Relaxed structures: KCu2BiCl6

One point defect at a time was put into KCu2BiCl6: K vacancy; Bi vacancy. The perfect cell has 40 atoms. Its lattice was held, and the atoms relaxed.

KCu2BiCl6 (R-3), relaxed in PBEsol:
{"group": "R-3", "cell": {"a": 6.8, "c": 21.437}, "sites": [["Bi", "3b", 0, 0, 0.5], ["Cl", "18f", 0.0048, 0.6531, 0.906], ["Cu", "6c", 0, 0, 0.2334], ["K", "3a", 0, 0, 0]]}

A neutral K vacancy in KCu2BiCl6 (R-3), 40-atom cell, spin-polarized, relaxed in r2SCAN:
{"group": "R-3", "cell": {"a": 13.793, "c": 21.021}, "sites": [["Bi", "3b", 0, 0, 0.5], ["Bi", "9d", 0, 0.5, 0.5], ["Cl", "18f", 0.0037, 0.6591, 0.7639], ["Cl", "18f", 0.0046, 0.8324, 0.9079], ["Cl", "18f", 0.0117, 0.1662, 0.7572], ["Cl", "18f", 0.0192, 0.8492, 0.5767], ["Cu", "6c", 0, 0, 0.2337], ["Cu", "18f", 0.0104, 0.4998, 0.7652], ["K", "9e", 0, 0.5, 0]]}

A neutral K vacancy in KCu2BiCl6 (R-3), 40-atom cell, spin-polarized, relaxed in PBEsol:
{"group": "R-3", "cell": {"a": 13.6, "c": 21.437}, "sites": [["Bi", "3b", 0, 0, 0.5], ["Bi", "9d", 0, 0.5, 0.5], ["Cl", "18f", 0.0014, 0.6579, 0.7658], ["Cl", "18f", 0.0028, 0.8339, 0.9048], ["Cl", "18f", 0.0101, 0.1658, 0.7584], ["Cl", "18f", 0.017, 0.8466, 0.575], ["Cu", "6c", 0, 0, 0.2329], ["Cu", "18f", 0.0094, 0.4992, 0.768], ["K", "9e", 0, 0.5, 0]]}

A neutral Bi vacancy in KCu2BiCl6 (R-3), 40-atom cell, spin-polarized, relaxed in r2SCAN:
{"group": "R-3", "cell": {"a": 13.793, "c": 21.021}, "sites": [["Bi", "9d", 0, 0.5, 0.5], ["Cl", "18f", 0.0052, 0.7003, 0.0858], ["Cl", "18f", 0.0232, 0.1949, 0.1092], ["Cl", "18f", 0.0272, 0.2056, 0.4475], ["Cl", "18f", 0.0279, 0.1726, 0.7482], ["Cu", "6c", 0, 0, 0.2413], ["Cu", "18f", 0.0327, 0.5092, 0.198], ["K", "3a", 0, 0, 0], ["K", "9e", 0, 0.5, 0]]}

A neutral Bi vacancy in KCu2BiCl6 (R-3), 40-atom cell, spin-polarized, relaxed in PBEsol:
{"group": "R-3", "cell": {"a": 13.6, "c": 21.437}, "sites": [["Bi", "9d", 0, 0.5, 0.5], ["Cl", "18f", 0.006, 0.6996, 0.0877], ["Cl", "18f", 0.0246, 0.1951, 0.1104], ["Cl", "18f", 0.0264, 0.1722, 0.7498], ["Cl", "18f", 0.0287, 0.2073, 0.4486], ["Cu", "6c", 0, 0, 0.2403], ["Cu", "18f", 0.0319, 0.5097, 0.1968], ["K", "3a", 0, 0, 0], ["K", "9e", 0, 0.5, 0]]}
